Relaxed structures: CdHgSSe

Biaxial strain was applied to CdHgSSe in the (0001) plane. Positive strain is tensile. Indices refer to the conventional cell of the ordered crystal (P3m1). The atoms and the rest of the lattice relaxed, so that the only stress is the imposed one.

CdHgSSe (P3m1), relaxed in WC (Quantum ESPRESSO):
{"group": "P3m1", "cell": {"a": 4.237, "c": 6.905}, "sites": [["Cd", "1a", 0, 0, 0.0105], ["Hg", "1b", "1/3", "2/3", 0.4903], ["S", "1a", 0, 0, 0.3772], ["Se", "1b", "1/3", "2/3", 0.876]]}

CdHgSSe (P3m1), relaxed in optB88-vdW (CP2K):
{"group": "P3m1", "cell": {"a": 4.33, "c": 7.08}, "sites": [["Cd", "1a", 0, 0, 0.0103], ["Hg", "1b", "1/3", "2/3", 0.4916], ["S", "1a", 0, 0, 0.3758], ["Se", "1b", "1/3", "2/3", 0.8763]]}

CdHgSSe (P3m1), -1% biaxial strain in the (0001) plane, relaxed in PBEsol (VASP):
{"group": "P3m1", "cell": {"a": 4.195, "c": 6.974}, "sites": [["Cd", "1a", 0, 0, 0.0127], ["Hg", "1b", "1/3", "2/3", 0.4929], ["S", "1a", 0, 0, 0.3749], ["Se", "1b", "1/3", "2/3", 0.8735]]}

CdHgSSe (P3m1), -1% biaxial strain in the (0001) plane, relaxed in optB88-vdW (CP2K):
{"group": "P3m1", "cell": {"a": 4.286, "c": 7.144}, "sites": [["Cd", "1a", 0, 0, 0.0123], ["Hg", "1b", "1/3", "2/3", 0.4939], ["S", "1a", 0, 0, 0.3738], ["Se", "1b", "1/3", "2/3", 0.874]]}

CdHgSSe (P3m1), -2% biaxial strain in the (0001) plane, relaxed in PBEsol (VASP):
{"group": "P3m1", "cell": {"a": 4.153, "c": 7.038}, "sites": [["Cd", "1a", 0, 0, 0.0147], ["Hg", "1b", "1/3", "2/3", 0.4954], ["S", "1a", 0, 0, 0.3727], ["Se", "1b", "1/3", "2/3", 0.8712]]}

CdHgSSe (P3m1), -2% biaxial strain in the (0001) plane, relaxed in optB88-vdW (CP2K):
{"group": "P3m1", "cell": {"a": 4.243, "c": 7.21}, "sites": [["Cd", "1a", 0, 0, 0.0144], ["Hg", "1b", "1/3", "2/3", 0.4963], ["S", "1a", 0, 0, 0.3716], ["Se", "1b", "1/3", "2/3", 0.8717]]}

CdHgSSe (P3m1), -3% biaxial strain in the (0001) plane, relaxed in PBEsol (VASP):
{"group": "P3m1", "cell": {"a": 4.11, "c": 7.105}, "sites": [["Cd", "1a", 0, 0, 0.0168], ["Hg", "1b", "1/3", "2/3", 0.4982], ["S", "1a", 0, 0, 0.3702], ["Se", "1b", "1/3", "2/3", 0.8688]]}

CdHgSSe (P3m1), -3% biaxial strain in the (0001) plane, relaxed in WC (Quantum ESPRESSO):
{"group": "P3m1", "cell": {"a": 4.11, "c": 7.102}, "sites": [["Cd", "1a", 0, 0, 0.0168], ["Hg", "1b", "1/3", "2/3", 0.4983], ["S", "1a", 0, 0, 0.3701], ["Se", "1b", "1/3", "2/3", 0.8688]]}

CdHgSSe (P3m1), -3% biaxial strain in the (0001) plane, relaxed in r2SCAN (VASP):
{"group": "P3m1", "cell": {"a": 4.145, "c": 7.157}, "sites": [["Cd", "1a", 0, 0, 0.0159], ["Hg", "1b", "1/3", "2/3", 0.4991], ["S", "1a", 0, 0, 0.3697], ["Se", "1b", "1/3", "2/3", 0.8693]]}

CdHgSSe (P3m1), -3% biaxial strain in the (0001) plane, relaxed in optB88-vdW (CP2K):
{"group": "P3m1", "cell": {"a": 4.2, "c": 7.275}, "sites": [["Cd", "1a", 0, 0, 0.0164], ["Hg", "1b", "1/3", "2/3", 0.4989], ["S", "1a", 0, 0, 0.3693], ["Se", "1b", "1/3", "2/3", 0.8694]]}

CdHgSSe (P3m1), -3% biaxial strain in the (0001) plane, other dimensions held, relaxed in PBEsol (VASP):
{"group": "P3m1", "cell": {"a": 4.11, "c": 6.912}, "sites": [["Cd", "1a", 0, 0, 0.0145], ["Hg", "1b", "1/3", "2/3", 0.4944], ["S", "1a", 0, 0, 0.3736], ["Se", "1b", "1/3", "2/3", 0.8715]]}

CdHgSSe (P3m1), -3% biaxial strain in the (0001) plane, other dimensions held, relaxed in optB88-vdW (CP2K):
{"group": "P3m1", "cell": {"a": 4.2, "c": 7.08}, "sites": [["Cd", "1a", 0, 0, 0.0142], ["Hg", "1b", "1/3", "2/3", 0.4954], ["S", "1a", 0, 0, 0.3725], ["Se", "1b", "1/3", "2/3", 0.8718]]}
